Relaxed structures: In5P3Sb2

Films of In5P3Sb2 with (100) faces were cut to different thicknesses. Each has the bulk's composition, and bare surfaces. Indices refer to the conventional cell of the ordered crystal (Imm2). On the cubic axes of the simpler crystal in which P and Sb aren't told apart, (100) is of the type {110}. The in-plane lattice was held at the bulk's, and all atoms relaxed.

The (100) surface of In5P3Sb2 (Imm2), 4.3 Å film, relaxed in r2SCAN:
20
Lattice="6.1295 0 0 0 21.8801 0 0 0 15.1614" pbc="T T F"
Sb 1.75 4.41 5.96
Sb 1.75 17.47 5.96
P 1.788 0 6.297
P 1.77 8.845 6.472
P 1.77 13.035 6.472
In 2.875 2.114 7.152
In 2.875 19.766 7.152
In 2.784 6.677 7.304
In 2.784 15.203 7.304
In 2.851 10.94 7.386
In 5.916 0 7.775
In 5.849 4.263 7.858
In 5.849 17.617 7.858
In 5.94 8.826 8.01
In 5.94 13.054 8.01
P 4.835 2.095 8.69
P 4.835 19.785 8.69
P 4.853 10.94 8.864
Sb 4.815 6.53 9.202
Sb 4.815 15.35 9.202

The (100) surface of In5P3Sb2 (Imm2), 4.3 Å film, relaxed in PBEsol:
20
Lattice="6.0945 0 0 0 21.7663 0 0 0 15.1614" pbc="T T F"
Sb 1.748 4.391 5.958
Sb 1.748 17.375 5.958
P 1.779 0 6.27
P 1.76 8.802 6.464
P 1.76 12.965 6.464
In 2.857 2.102 7.155
In 2.857 19.665 7.155
In 2.762 6.644 7.321
In 2.762 15.122 7.321
In 2.835 10.883 7.403
In 5.882 0 7.758
In 5.809 4.239 7.84
In 5.809 17.528 7.84
In 5.904 8.782 8.007
In 5.904 12.985 8.007
P 4.807 2.082 8.698
P 4.807 19.685 8.698
P 4.826 10.883 8.891
Sb 4.795 6.492 9.203
Sb 4.795 15.275 9.203

The (100) surface of In5P3Sb2 (Imm2), 6.5 Å film, relaxed in r2SCAN:
30
Lattice="6.1295 0 0 0 21.8801 0 0 0 17.3221" pbc="T T F"
Sb 1.447 4.303 6.046
Sb 1.447 17.577 6.046
P 1.589 0 6.409
P 1.534 8.909 6.357
P 1.534 12.971 6.357
In 2.704 6.715 6.799
In 2.704 15.165 6.799
In 2.938 2.078 6.904
In 2.926 10.94 6.924
In 2.938 19.802 6.904
In 0.285 0 8.66
P 4.819 2.08 8.66
In 0.216 4.181 8.661
Sb 4.818 6.588 8.662
In 0.33 8.913 8.662
P 4.83 10.94 8.662
In 0.33 12.967 8.662
Sb 4.818 15.292 8.662
In 0.216 17.699 8.661
P 4.819 19.8 8.66
In 2.938 2.077 10.416
In 2.926 10.94 10.4
In 2.938 19.803 10.416
In 2.704 6.715 10.524
In 2.704 15.165 10.524
P 1.589 0 10.911
P 1.534 8.909 10.967
P 1.534 12.971 10.967
Sb 1.447 4.302 11.275
Sb 1.447 17.578 11.275

The (100) surface of In5P3Sb2 (Imm2), 6.5 Å film, relaxed in PBEsol:
30
Lattice="6.0945 0 0 0 21.7663 0 0 0 17.3221" pbc="T T F"
Sb 1.431 4.283 6.055
Sb 1.431 17.483 6.055
P 1.564 0 6.405
P 1.518 8.865 6.354
P 1.518 12.901 6.354
In 2.685 6.68 6.828
In 2.685 15.086 6.828
In 2.911 2.067 6.927
In 2.909 10.883 6.946
In 2.911 19.699 6.927
In 0.297 0 8.659
P 4.796 2.065 8.66
In 0.233 4.148 8.66
Sb 4.809 6.552 8.662
In 0.351 8.872 8.662
P 4.815 10.883 8.663
In 0.351 12.895 8.662
Sb 4.809 15.215 8.662
In 0.233 17.619 8.66
P 4.796 19.702 8.66
In 2.911 2.067 10.392
In 2.909 10.883 10.38
In 2.911 19.699 10.392
In 2.684 6.679 10.496
In 2.684 15.087 10.496
P 1.564 0 10.914
P 1.518 8.865 10.971
P 1.518 12.901 10.971
Sb 1.43 4.281 11.266
Sb 1.43 17.485 11.266

The (100) surface of In5P3Sb2 (Imm2), 8.6 Å film, relaxed in r2SCAN:
40
Lattice="6.1295 0 0 0 21.8801 0 0 0 19.4827" pbc="T T F"
Sb 1.48 4.3 5.953
Sb 1.48 17.58 5.953
P 1.58 0 6.401
P 1.531 8.936 6.369
P 1.531 12.944 6.369
In 2.623 6.718 6.888
In 2.623 15.162 6.888
In 2.863 2.085 7.027
In 2.863 19.795 7.027
In 2.894 10.94 7.092
In 0.06 4.194 8.423
In 0.06 17.686 8.423
In 0.188 0 8.541
In 0.237 8.902 8.576
In 0.237 12.978 8.576
P 4.758 2.068 8.716
Sb 4.732 6.603 8.705
Sb 4.732 15.278 8.705
P 4.758 19.812 8.716
P 4.781 10.94 8.783
P 1.717 0 10.7
Sb 1.667 4.338 10.778
P 1.693 8.872 10.767
P 1.693 13.008 10.767
Sb 1.667 17.543 10.778
In 3.302 2.038 10.907
In 3.253 10.94 10.942
In 3.302 19.842 10.907
In 3.125 6.746 11.06
In 3.125 15.134 11.06
In 5.959 0 12.39
In 5.928 8.855 12.455
In 5.928 13.025 12.455
In 5.688 4.222 12.594
In 5.688 17.658 12.594
P 4.596 2.004 13.114
P 4.645 10.94 13.082
P 4.596 19.876 13.114
Sb 4.545 6.64 13.53
Sb 4.545 15.24 13.53

The (100) surface of In5P3Sb2 (Imm2), 8.6 Å film, relaxed in PBEsol:
40
Lattice="6.0945 0 0 0 21.7663 0 0 0 19.4827" pbc="T T F"
Sb 1.472 4.281 5.966
Sb 1.472 17.486 5.966
P 1.562 0 6.399
P 1.516 8.894 6.373
P 1.516 12.872 6.373
In 2.6 6.685 6.926
In 2.6 15.081 6.926
In 2.836 2.074 7.059
In 2.874 10.883 7.126
In 2.836 19.692 7.059
In 0.065 4.167 8.424
In 0.065 17.599 8.424
In 0.193 0 8.543
In 0.243 8.856 8.581
In 0.243 12.911 8.581
P 4.735 2.055 8.727
Sb 4.713 6.565 8.721
Sb 4.713 15.201 8.721
P 4.735 19.711 8.727
P 4.761 10.883 8.799
P 1.714 0 10.684
Sb 1.666 4.318 10.762
P 1.688 8.828 10.756
P 1.688 12.938 10.756
Sb 1.666 17.448 10.762
In 3.29 2.027 10.902
In 3.24 10.883 10.94
In 3.29 19.739 10.902
In 3.112 6.716 11.058
In 3.112 15.05 11.058
In 5.921 0 12.357
In 5.883 8.809 12.424
In 5.883 12.957 12.424
In 5.647 4.198 12.556
In 5.647 17.568 12.556
P 4.563 1.989 13.11
P 4.609 10.883 13.084
P 4.563 19.777 13.11
Sb 4.519 6.603 13.516
Sb 4.519 15.164 13.516
